Relaxed structures: TaCo3

The crystal structure of TaCo3 at 5 GPa was changed from R-3m to P3m1, P63/mmc or Pm-3m. The composition was held, and the atoms and the lattice relaxed at 5 GPa within each structure's symmetry.

TaCo3 (P3m1), at 5 GPa, spin-polarized, relaxed in PBEsol (VASP):
{"group": "P3m1", "cell": {"a": 4.604, "c": 7.519}, "sites": [["Co", "1b", "1/3", "2/3", 0.5545], ["Co", "1c", "2/3", "1/3", 0.0048], ["Co", "1c", "2/3", "1/3", 0.5014], ["Co", "3d", 0.0069, 0.5034, 0.2529], ["Co", "3d", 0.3316, 0.1658, 0.7498], ["Ta", "1a", 0, 0, 0.0725], ["Ta", "1a", 0, 0, 0.4522], ["Ta", "1b", "1/3", "2/3", 0.9066]]}

TaCo3 (P63/mmc), at 5 GPa, relaxed in PBEsol (VASP):
{"group": "P6_3/mmc", "cell": {"a": 5.069, "c": 4.073}, "sites": [["Co", "6h", 0.1579, 0.3158, 0.75], ["Ta", "2c", "1/3", "2/3", 0.25]]}

TaCo3 (Pm-3m), at 5 GPa, relaxed in PBEsol (VASP):
{"group": "Pm-3m", "cell": {"a": 3.567}, "sites": [["Co", "3c", 0, 0.5, 0.5], ["Ta", "1a", 0, 0, 0]]}
